Relaxed structures: BiInSb2Te6

In BiInSb2Te6, every Te atom was replaced by S or Se. Each began in the structure of BiInSb2Te6, and the atoms and the lattice relaxed within its symmetry.

BiInSb2Te6 (Imm2), relaxed in WC (SIESTA):
{"group": "Imm2", "cell": {"a": 4.416, "b": 6.292, "c": 22.895}, "sites": [["Bi", "2b", 0, 0.5, 0.3003], ["In", "2b", 0, 0.5, 0.0981], ["Sb", "2b", 0, 0.5, 0.6969], ["Sb", "2b", 0, 0.5, 0.8993], ["Te", "2a", 0, 0, 0.1076], ["Te", "2a", 0, 0, 0.3031], ["Te", "2a", 0, 0, 0.497], ["Te", "2a", 0, 0, 0.6964], ["Te", "2a", 0, 0, 0.896], ["Te", "2b", 0, 0.5, 0.5052]]}

BiInSb2S6 (Imm2), unstable to distortion according to a learned potential, relaxed in PBEsol (our DFT code):
{"group": "Imm2", "cell": {"a": 3.988, "b": 5.496, "c": 20.557}, "sites": [["Bi", "2b", 0, 0.5, 0.2998], ["In", "2b", 0, 0.5, 0.0926], ["S", "2a", 0, 0, 0.1056], ["S", "2a", 0, 0, 0.3144], ["S", "2a", 0, 0, 0.5009], ["S", "2a", 0, 0, 0.691], ["S", "2a", 0, 0, 0.8917], ["S", "2b", 0, 0.5, 0.5066], ["Sb", "2b", 0, 0.5, 0.6892], ["Sb", "2b", 0, 0.5, 0.908]]}

BiInSb2S6 (Imm2), unstable to distortion according to a learned potential, relaxed in HSE06 (our DFT code):
{"group": "Imm2", "cell": {"a": 3.92, "b": 5.53, "c": 21.745}, "sites": [["Bi", "2b", 0, 0.5, 0.297], ["In", "2b", 0, 0.5, 0.0902], ["S", "2a", 0, 0, 0.1055], ["S", "2a", 0, 0, 0.3315], ["S", "2a", 0, 0, 0.5138], ["S", "2a", 0, 0, 0.6773], ["S", "2a", 0, 0, 0.879], ["S", "2b", 0, 0.5, 0.5128], ["Sb", "2b", 0, 0.5, 0.6834], ["Sb", "2b", 0, 0.5, 0.9095]]}

BiInSb2S6 (Imm2), unstable to distortion according to a learned potential, relaxed in WC (SIESTA) (doubtful: it relaxed to a cell whose proportions differ from the given one's by over 8%):
{"group": "Imm2", "cell": {"a": 4.036, "b": 5.568, "c": 20.436}, "sites": [["Bi", "2b", 0, 0.5, 0.3021], ["In", "2b", 0, 0.5, 0.0939], ["S", "2a", 0, 0, 0.1047], ["S", "2a", 0, 0, 0.3085], ["S", "2a", 0, 0, 0.4987], ["S", "2a", 0, 0, 0.694], ["S", "2a", 0, 0, 0.8964], ["S", "2b", 0, 0.5, 0.505], ["Sb", "2b", 0, 0.5, 0.6905], ["Sb", "2b", 0, 0.5, 0.9063]]}

BiInSb2Se6 (Imm2), unstable to distortion according to a learned potential, relaxed in PBEsol (our DFT code):
{"group": "Imm2", "cell": {"a": 4.144, "b": 5.8, "c": 21.163}, "sites": [["Bi", "2b", 0, 0.5, 0.3033], ["In", "2b", 0, 0.5, 0.0965], ["Sb", "2b", 0, 0.5, 0.6922], ["Sb", "2b", 0, 0.5, 0.9027], ["Se", "2a", 0, 0, 0.1046], ["Se", "2a", 0, 0, 0.3047], ["Se", "2a", 0, 0, 0.4974], ["Se", "2a", 0, 0, 0.6956], ["Se", "2a", 0, 0, 0.8987], ["Se", "2b", 0, 0.5, 0.5042]]}

BiInSb2Se6 (Imm2), unstable to distortion according to a learned potential, relaxed in HSE06 (our DFT code):
{"group": "Imm2", "cell": {"a": 4.154, "b": 5.813, "c": 21.671}, "sites": [["Bi", "2b", 0, 0.5, 0.3018], ["In", "2b", 0, 0.5, 0.0946], ["Sb", "2b", 0, 0.5, 0.69], ["Sb", "2b", 0, 0.5, 0.905], ["Se", "2a", 0, 0, 0.107], ["Se", "2a", 0, 0, 0.312], ["Se", "2a", 0, 0, 0.4979], ["Se", "2a", 0, 0, 0.6936], ["Se", "2a", 0, 0, 0.8927], ["Se", "2b", 0, 0.5, 0.5054]]}

BiInSb2Se6 (Imm2), unstable to distortion according to a learned potential, relaxed in HISS (our DFT code) (doubtful: this method may have relaxed the cell to another structure than the given one):
{"group": "Imm2", "cell": {"a": 4.049, "b": 5.87, "c": 22.178}, "sites": [["Bi", "2b", 0, 0.5, 0.3028], ["In", "2b", 0, 0.5, 0.0926], ["Sb", "2b", 0, 0.5, 0.6846], ["Sb", "2b", 0, 0.5, 0.9043], ["Se", "2a", 0, 0, 0.1036], ["Se", "2a", 0, 0, 0.3235], ["Se", "2a", 0, 0, 0.5112], ["Se", "2a", 0, 0, 0.681], ["Se", "2a", 0, 0, 0.8876], ["Se", "2b", 0, 0.5, 0.5088]]}

BiInSb2Se6 (Imm2), unstable to distortion according to a learned potential, relaxed in WC (SIESTA):
{"group": "Imm2", "cell": {"a": 4.192, "b": 5.867, "c": 21.38}, "sites": [["Bi", "2b", 0, 0.5, 0.3026], ["In", "2b", 0, 0.5, 0.0962], ["Sb", "2b", 0, 0.5, 0.693], ["Sb", "2b", 0, 0.5, 0.9031], ["Se", "2a", 0, 0, 0.1053], ["Se", "2a", 0, 0, 0.3048], ["Se", "2a", 0, 0, 0.4969], ["Se", "2a", 0, 0, 0.6965], ["Se", "2a", 0, 0, 0.8979], ["Se", "2b", 0, 0.5, 0.5039]]}
